Tetragonal RuPdSn8 from first principles

RuPdSn8 was built from RuNiSn8 (I-4c2; itself made from IrSn4 by substitution) by replacing Ni by Pd.

How was it computed?
Quantum ESPRESSO relaxed the cell in PBEsol, with GBRV 1.5 ultrasoft PBEsol pseudopotentials, cutoffs of 60 Ry for the orbitals and 480 Ry for the density, and Gaussian smearing of 0.1 eV. A copy was also relaxed with the machine-learned potential SevenNet-0 and rev-vdW-DF2 (VASP).

Computing times, on virtual CPUs of a shared server
Method | k-points | One run
PBEsol (Quantum ESPRESSO) | 5×5×5 | 8.2 min on 16 CPUs
rev-vdW-DF2 (VASP) | 5×5×5 | not given
SevenNet-0 | n/a | under 1 s on 1 CPU
One run is the wall time to compute the 20-atom cell from scratch, at fixed geometry with those k-points, plus any analysis of its bands, orbitals and charges, which differs between methods.

The density of states is a broadened average over interpolated bands, and can be 20% or more from the value at the Fermi level itself.

What does the calculation predict?
Method | Formation energy (eV/atom) | Volume per atom (Å³) | Bulk modulus (GPa) | Density of states within 0.4 eV of E_F (states/eV per atom)
PBEsol | −0.212 | 22.92 | n/a | 0.45
SevenNet-0 | −0.200 | 24.15 | 57 | n/a
rev-vdW-DF2 | −0.191 | 23.72 | n/a | 0.47

It has no band gap in PBEsol.

What is known of its stability?
At 0 K, SevenNet-0 finds no imaginary vibration in a supercell of 80 atoms.

Where are the atoms?
data_RuPdSn8
_symmetry_space_group_name_H-M 'I-4c2'
_symmetry_Int_Tables_number 120
_cell_length_a 6.315
_cell_length_b 6.315
_cell_length_c 22.991
_cell_angle_alpha 90
_cell_angle_beta 90
_cell_angle_gamma 90
loop_
_atom_site_label
_atom_site_fract_x
_atom_site_fract_y
_atom_site_fract_z
Pd1 0 0 0.25
Ru1 0 0.5 0
Sn1 0.3275 0.1726 0.1856
Sn2 0.3234 0.3254 0.0623